Relaxed structures from a DFT study of interstitial O in AlN (P63mc); neutral

They can include metastable forms, forms that only their symmetry keeps from distorting, and reference structures, such as a clean host or a free molecule. Many lattices were held, and may come from another functional.

A supercell with the defect (36 Al, 36 N and 1 O atoms), relaxed in r2SCAN:
73
Lattice="9.3154 0 0 4.6577 8.0673 0 0 0 9.952" pbc="T T T"
Al 6.22 1.791 0.001
Al 4.652 4.485 0.011
Al 7.769 4.475 0.001
Al 10.855 4.466 0.004
Al 9.318 7.17 0.008
Al 12.427 7.19 0.004
O 9.836 1.493 1.184
N 3.112 1.786 1.915
N 6.19 1.79 1.903
N 4.645 4.486 1.905
N 7.752 4.496 1.903
N 10.845 4.471 1.91
N 6.216 7.164 1.915
N 9.316 7.167 1.906
N 12.415 7.191 1.91
N 9.173 1.871 2.444
Al 1.575 0.883 2.539
Al 4.648 0.895 2.489
Al 3.099 3.58 2.488
Al 6.203 3.589 2.489
Al 4.66 6.282 2.488
Al 7.759 6.283 2.489
Al 10.869 6.274 2.488
Al 7.645 0.861 2.608
Al 9.287 3.704 2.608
N 4.668 0.893 4.383
N 3.104 3.594 4.384
N 6.206 3.591 4.39
N 4.653 6.277 4.384
N 7.774 6.273 4.383
N 10.871 6.277 4.386
N 1.592 0.877 4.454
N 7.721 0.884 4.49
N 9.308 3.634 4.49
Al 3.132 1.801 4.97
Al 6.181 1.807 5.008
Al 9.322 1.789 4.951
Al 4.652 4.486 4.982
Al 7.736 4.501 5.008
Al 10.885 4.498 5.002
Al 6.217 7.144 4.97
Al 12.416 7.149 5.002
Al 9.317 7.17 4.983
N 3.142 1.811 6.845
N 6.21 7.125 6.845
N 6.186 1.807 6.887
N 9.318 1.788 6.904
N 4.652 4.482 6.884
N 7.736 4.49 6.887
N 10.885 4.492 6.885
N 12.417 7.146 6.885
N 9.315 7.168 6.886
Al 1.614 0.861 7.337
Al 7.727 0.879 7.402
Al 9.312 3.625 7.402
Al 4.656 0.897 7.483
Al 3.11 3.583 7.477
Al 6.199 3.592 7.486
Al 4.662 6.271 7.477
Al 7.761 6.275 7.483
Al 10.869 6.274 7.491
N 1.661 0.838 9.178
N 7.742 0.892 9.297
N 9.312 3.611 9.297
N 4.671 0.897 9.376
N 3.103 3.581 9.377
N 6.209 3.59 9.381
N 4.664 6.284 9.377
N 7.772 6.268 9.376
N 10.877 6.273 9.386
Al 9.368 1.763 9.487
Al 3.096 1.775 9.949
Al 6.221 7.189 9.949

A supercell with the defect (96 Al, 96 N and 1 O atoms), relaxed in r2SCAN:
193
Lattice="12.4205 0 0 6.2102 10.7565 0 0 0 14.928" pbc="T T T"
Al 6.212 1.792 0.007
Al 9.322 1.793 0.002
Al 4.65 4.478 0.008
Al 7.761 4.483 0.008
Al 10.871 4.476 0.002
Al 13.961 4.465 0.007
Al 6.21 7.18 0.008
Al 9.317 7.169 0.007
Al 12.421 7.167 0.007
Al 15.527 7.17 0.006
Al 10.87 9.859 0.006
Al 13.977 9.861 0.007
Al 17.087 9.879 0.006
O 12.948 1.493 1.188
N 3.124 1.785 1.915
N 6.206 1.795 1.906
N 9.288 1.792 1.905
N 4.646 4.482 1.908
N 7.758 4.484 1.908
N 10.854 4.505 1.905
N 13.954 4.472 1.913
N 6.204 7.18 1.908
N 9.311 7.173 1.906
N 12.42 7.169 1.909
N 15.524 7.171 1.905
N 7.777 9.846 1.915
N 10.872 9.857 1.908
N 13.974 9.86 1.909
N 17.076 9.88 1.913
N 12.277 1.874 2.441
Al 1.584 0.878 2.541
Al 4.663 0.895 2.501
Al 7.742 0.898 2.498
Al 3.098 3.574 2.502
Al 6.204 3.587 2.493
Al 9.311 3.588 2.502
Al 4.657 6.275 2.494
Al 7.758 6.28 2.493
Al 10.856 6.292 2.498
Al 13.976 6.278 2.496
Al 6.217 8.976 2.502
Al 9.319 8.96 2.501
Al 12.422 8.963 2.496
Al 15.524 8.959 2.496
Al 10.747 0.861 2.61
Al 12.39 3.706 2.61
N 1.591 0.875 4.448
N 4.666 0.895 4.401
N 7.757 0.899 4.399
N 3.1 3.585 4.405
N 6.207 3.587 4.392
N 9.313 3.588 4.405
N 4.656 6.276 4.393
N 7.76 6.278 4.392
N 10.863 6.279 4.398
N 13.975 6.277 4.396
N 6.208 8.97 4.405
N 9.321 8.958 4.401
N 12.424 8.962 4.394
N 15.525 8.962 4.396
N 10.818 0.882 4.486
N 12.409 3.637 4.487
Al 3.119 1.791 5.004
Al 6.208 1.796 4.986
Al 9.289 1.802 5.027
Al 12.427 1.789 4.955
Al 4.656 4.484 4.982
Al 7.755 4.486 4.983
Al 10.846 4.5 5.027
Al 13.982 4.496 5.018
Al 6.208 7.171 4.982
Al 9.312 7.171 4.986
Al 12.42 7.171 4.985
Al 15.525 7.171 4.985
Al 7.771 9.85 5.004
Al 17.07 9.846 5.018
Al 10.871 9.858 4.983
Al 13.972 9.86 4.985
N 3.113 1.796 6.9
N 6.211 1.796 6.882
N 9.302 1.8 6.914
N 12.421 1.792 6.879
N 4.66 4.485 6.879
N 7.756 4.485 6.882
N 10.854 4.489 6.914
N 13.979 4.489 6.907
N 6.208 7.167 6.879
N 9.313 7.168 6.882
N 12.42 7.171 6.883
N 15.525 7.171 6.883
N 7.763 9.851 6.9
N 10.871 9.857 6.879
N 13.972 9.86 6.883
N 17.074 9.851 6.907
Al 1.551 0.897 7.464
Al 4.665 0.893 7.468
Al 7.755 0.894 7.48
Al 10.869 0.899 7.466
Al 3.113 3.591 7.472
Al 6.208 3.587 7.473
Al 9.302 3.593 7.486
Al 12.419 3.583 7.466
Al 4.657 6.275 7.472
Al 7.76 6.276 7.472
Al 10.866 6.283 7.48
Al 13.973 6.282 7.478
Al 6.209 8.954 7.472
Al 9.323 8.959 7.468
Al 12.421 8.963 7.473
Al 15.519 8.96 7.479
N 1.555 0.896 9.374
N 4.67 0.89 9.359
N 7.758 0.892 9.372
N 10.869 0.897 9.375
N 3.113 3.595 9.361
N 6.21 3.586 9.371
N 9.307 3.591 9.374
N 12.421 3.585 9.375
N 4.657 6.276 9.371
N 7.763 6.276 9.371
N 10.87 6.282 9.372
N 13.974 6.282 9.372
N 6.207 8.953 9.361
N 9.328 8.957 9.359
N 12.423 8.963 9.371
N 15.52 8.96 9.372
Al 3.125 1.8 9.922
Al 9.306 1.796 9.943
Al 10.86 4.489 9.943
Al 13.981 4.487 9.941
Al 7.767 9.84 9.922
Al 17.077 9.85 9.941
Al 6.211 1.793 9.961
Al 12.42 1.793 9.953
Al 4.66 4.484 9.963
Al 7.758 4.485 9.965
Al 6.209 7.168 9.962
Al 9.316 7.171 9.961
Al 12.422 7.173 9.964
Al 15.526 7.171 9.965
Al 10.871 9.858 9.957
Al 13.972 9.858 9.964
N 3.142 1.806 11.802
N 9.3 1.799 11.835
N 10.854 4.491 11.835
N 13.986 4.49 11.835
N 7.769 9.821 11.802
N 17.077 9.844 11.835
N 6.214 1.794 11.858
N 12.425 1.789 11.882
N 4.659 4.484 11.861
N 7.759 4.484 11.862
N 6.209 7.168 11.86
N 9.315 7.166 11.857
N 12.422 7.169 11.862
N 15.527 7.17 11.863
N 10.87 9.858 11.856
N 13.975 9.859 11.862
Al 1.619 0.858 12.318
Al 4.665 0.897 12.444
Al 7.76 0.897 12.447
Al 10.829 0.875 12.384
Al 3.108 3.581 12.437
Al 9.312 3.588 12.441
Al 12.419 3.63 12.383
Al 10.866 6.277 12.447
Al 13.977 6.275 12.45
Al 6.216 8.964 12.437
Al 9.318 8.957 12.444
Al 15.527 8.96 12.45
Al 6.209 3.586 12.451
Al 4.659 6.274 12.452
Al 7.762 6.276 12.451
Al 12.422 8.963 12.451
N 1.66 0.835 14.155
N 4.671 0.895 14.343
N 7.767 0.898 14.345
N 10.844 0.891 14.275
N 3.097 3.576 14.342
N 6.209 3.587 14.349
N 9.316 3.586 14.343
N 12.414 3.611 14.274
N 4.659 6.274 14.35
N 7.762 6.277 14.349
N 10.869 6.271 14.345
N 6.215 8.976 14.342
N 9.324 8.954 14.343
N 12.426 8.961 14.349
N 13.975 6.266 14.351
N 15.534 8.967 14.351
Al 12.474 1.762 14.469
Al 3.099 1.774 14.925
Al 7.776 9.875 14.925

A supercell with the defect (36 Al, 36 N and 1 O atoms), relaxed in HSE06 with r2SCAN's correction to the forces for the k-mesh:
73
Lattice="9.3133 0 0 4.6567 8.0656 0 0 0 9.9491" pbc="T T T"
Al 6.219 1.791 0
Al 4.651 4.484 0.011
Al 7.767 4.474 0
Al 10.852 4.466 0.003
Al 9.316 7.168 0.008
Al 12.424 7.189 0.003
O 9.831 1.499 1.191
N 3.112 1.786 1.915
N 6.188 1.79 1.903
N 4.643 4.485 1.905
N 7.75 4.494 1.903
N 10.842 4.47 1.91
N 6.214 7.162 1.915
N 9.314 7.165 1.905
N 12.412 7.189 1.91
N 9.173 1.869 2.426
Al 1.579 0.88 2.541
Al 4.648 0.894 2.488
Al 3.098 3.58 2.487
Al 6.201 3.589 2.488
Al 4.658 6.281 2.487
Al 7.758 6.281 2.488
Al 10.866 6.272 2.487
Al 7.645 0.862 2.608
Al 9.284 3.701 2.608
N 4.667 0.893 4.382
N 3.104 3.594 4.383
N 6.205 3.591 4.389
N 4.652 6.275 4.383
N 7.772 6.272 4.382
N 10.868 6.275 4.385
N 1.591 0.878 4.453
N 7.721 0.885 4.489
N 9.306 3.632 4.489
Al 3.132 1.801 4.968
Al 6.18 1.807 5.007
Al 9.32 1.789 4.952
Al 4.651 4.485 4.98
Al 7.734 4.5 5.007
Al 10.882 4.497 5
Al 6.215 7.142 4.968
Al 12.413 7.148 5
Al 9.315 7.169 4.981
N 3.141 1.81 6.842
N 6.209 7.123 6.843
N 6.185 1.806 6.886
N 9.317 1.787 6.902
N 4.651 4.481 6.882
N 7.734 4.489 6.885
N 10.883 4.491 6.883
N 12.414 7.144 6.883
N 9.313 7.166 6.885
Al 1.614 0.86 7.335
Al 7.725 0.879 7.4
Al 9.31 3.624 7.4
Al 4.655 0.897 7.481
Al 3.109 3.582 7.475
Al 6.198 3.591 7.484
Al 4.661 6.27 7.475
Al 7.759 6.274 7.481
Al 10.866 6.272 7.489
N 1.66 0.838 9.176
N 7.741 0.892 9.295
N 9.31 3.61 9.294
N 4.67 0.897 9.374
N 3.102 3.58 9.375
N 6.208 3.589 9.379
N 4.663 6.283 9.374
N 7.77 6.267 9.374
N 10.875 6.271 9.384
Al 9.368 1.761 9.487
Al 3.094 1.774 9.946
Al 6.219 7.188 9.946

A supercell with the defect (36 Al, 36 N and 1 O atoms), relaxed in PBEsol with r2SCAN's correction to the forces for the k-mesh:
73
Lattice="9.3391 0 0 4.6695 8.0879 0 0 0 9.9644" pbc="T T T"
Al 3.099 1.78 0
Al 6.235 1.797 0
Al 4.663 4.498 0.011
Al 7.788 4.487 -0.001
Al 10.881 4.478 0.003
Al 6.235 7.211 0
Al 9.341 7.189 0.007
Al 12.458 7.21 0.002
O 9.868 1.495 1.181
N 3.12 1.79 1.921
N 6.206 1.795 1.906
N 4.656 4.497 1.909
N 7.771 4.506 1.905
N 10.872 4.482 1.913
N 6.232 7.181 1.921
N 9.34 7.185 1.909
N 12.446 7.208 1.912
N 9.204 1.87 2.437
Al 4.662 0.896 2.491
Al 3.107 3.589 2.49
Al 6.218 3.598 2.491
Al 4.671 6.298 2.49
Al 7.781 6.298 2.491
Al 10.896 6.289 2.489
Al 1.585 0.882 2.551
Al 7.667 0.863 2.61
Al 9.311 3.711 2.61
N 4.682 0.894 4.389
N 3.113 3.604 4.389
N 6.222 3.601 4.396
N 4.665 6.292 4.39
N 7.796 6.288 4.389
N 10.899 6.293 4.391
N 1.598 0.879 4.468
N 7.743 0.888 4.499
N 9.333 3.64 4.499
Al 3.144 1.807 4.975
Al 6.196 1.813 5.013
Al 9.347 1.793 4.959
Al 4.664 4.497 4.988
Al 7.755 4.512 5.013
Al 10.914 4.51 5.007
Al 6.233 7.159 4.975
Al 9.342 7.188 4.989
Al 12.448 7.166 5.007
N 3.151 1.817 6.854
N 6.199 1.813 6.897
N 9.341 1.792 6.917
N 4.662 4.494 6.894
N 7.752 4.503 6.897
N 10.914 4.504 6.894
N 6.225 7.14 6.854
N 9.338 7.186 6.897
N 12.448 7.162 6.894
Al 1.62 0.862 7.339
Al 7.743 0.88 7.407
Al 9.335 3.638 7.407
Al 4.666 0.9 7.494
Al 3.118 3.592 7.488
Al 6.213 3.602 7.496
Al 4.673 6.287 7.488
Al 7.78 6.292 7.494
Al 10.896 6.29 7.501
N 1.666 0.84 9.188
N 7.759 0.895 9.308
N 9.334 3.624 9.306
N 4.681 0.901 9.392
N 3.11 3.59 9.392
N 6.224 3.6 9.395
N 4.675 6.302 9.391
N 7.79 6.286 9.391
N 10.905 6.289 9.4
Al 9.391 1.769 9.486
